Relaxed structures: Ag2SiS3

In Ag2SiS3, every S atom was replaced by Se or Te. Each began in the structure of Ag2SiS3, and the atoms and the lattice relaxed within its symmetry.

Ag2SiS3 (Cc), relaxed in HSE06 (VASP):
{"group": "Cc", "cell": {"a": 6.677, "b": 12.35, "c": 6.437, "beta": 104.11}, "sites": [["Ag", "4a", 0.2523, 0.0988, 0.9905], ["Ag", "4a", 0.272, 0.2588, 0.5066], ["S", "4a", 0.3506, 0.4395, 0.3314], ["S", "4a", 0.3739, 0.2835, 0.9076], ["S", "4a", 0.4075, 0.0804, 0.4023], ["Si", "4a", 0.2268, 0.422, 0.9784]]}

Ag2SiSe3 (Cc), relaxed in HSE06 (VASP):
{"group": "Cc", "cell": {"a": 6.868, "b": 12.877, "c": 6.674, "beta": 93.64}, "sites": [["Ag", "4a", 0.2162, 0.2609, 0.4467], ["Ag", "4a", 0.3426, 0.1284, 0.0918], ["Se", "4a", 0.3405, 0.2788, 0.8429], ["Se", "4a", 0.3655, 0.4378, 0.2991], ["Se", "4a", 0.3966, 0.0699, 0.4635], ["Si", "4a", 0.2217, 0.4259, 0.9729]]}

Ag2SiSe3 (Cc), relaxed in PBEsol (VASP):
{"group": "Cc", "cell": {"a": 6.593, "b": 12.676, "c": 6.56, "beta": 92.07}, "sites": [["Ag", "4a", 0.2123, 0.2633, 0.4344], ["Ag", "4a", 0.3491, 0.133, 0.1051], ["Se", "4a", 0.3321, 0.273, 0.8316], ["Se", "4a", 0.3826, 0.067, 0.4744], ["Se", "4a", 0.3833, 0.4359, 0.2978], ["Si", "4a", 0.2236, 0.4259, 0.9736]]}

Ag2SiSe3 (Cc), relaxed in r2SCAN (VASP):
{"group": "Cc", "cell": {"a": 6.693, "b": 12.88, "c": 6.639, "beta": 91.93}, "sites": [["Ag", "4a", 0.2162, 0.263, 0.4402], ["Ag", "4a", 0.3436, 0.1334, 0.1027], ["Se", "4a", 0.3357, 0.2768, 0.8374], ["Se", "4a", 0.3758, 0.4381, 0.2936], ["Se", "4a", 0.3891, 0.0671, 0.4709], ["Si", "4a", 0.2227, 0.4263, 0.972]]}

Ag2SiTe3 (Cc), relaxed in HSE06 (VASP):
{"group": "Cc", "cell": {"a": 7.546, "b": 13.567, "c": 7.457, "beta": 106.29}, "sites": [["Ag", "4a", 0.2524, 0.2604, 0.4981], ["Ag", "4a", 0.2693, 0.0934, 0.0102], ["Si", "4a", 0.2326, 0.421, 0.9806], ["Te", "4a", 0.368, 0.4298, 0.3446], ["Te", "4a", 0.3697, 0.2705, 0.8844], ["Te", "4a", 0.3911, 0.0837, 0.399]]}

Ag2SiSe3 (Cc), held on the lattice of Ag2SiS3, relaxed in HSE06 (VASP):
{"group": "Cc", "cell": {"a": 6.679, "b": 12.353, "c": 6.437, "beta": 104.1}, "sites": [["Ag", "4a", 0.2264, 0.0968, 0.9153], ["Ag", "4a", 0.3234, 0.2498, 0.5607], ["Se", "4a", 0.3315, 0.429, 0.3515], ["Se", "4a", 0.3794, 0.0864, 0.3515], ["Se", "4a", 0.41, 0.2806, 0.9545], ["Si", "4a", 0.2125, 0.4194, 0.9833]]}

Ag2SiSe3 (Cc), held on the lattice of Ag2SiS3, relaxed in PBEsol (VASP):
{"group": "Cc", "cell": {"a": 6.547, "b": 12.052, "c": 6.443, "beta": 105.28}, "sites": [["Ag", "4a", 0.216, 0.1019, 0.8949], ["Ag", "4a", 0.3486, 0.2339, 0.5806], ["Se", "4a", 0.3221, 0.4174, 0.3644], ["Se", "4a", 0.3659, 0.0831, 0.3243], ["Se", "4a", 0.424, 0.2843, 0.9634], ["Si", "4a", 0.2064, 0.4224, 0.9891]]}

Ag2SiSe3 (Cc), held on the lattice of Ag2SiS3, relaxed in r2SCAN (VASP):
{"group": "Cc", "cell": {"a": 6.597, "b": 12.328, "c": 6.425, "beta": 104.02}, "sites": [["Ag", "4a", 0.2227, 0.1003, 0.8998], ["Ag", "4a", 0.3372, 0.2423, 0.571], ["Se", "4a", 0.3255, 0.4244, 0.3596], ["Se", "4a", 0.3737, 0.0847, 0.3388], ["Se", "4a", 0.415, 0.2835, 0.9597], ["Si", "4a", 0.2089, 0.421, 0.9879]]}
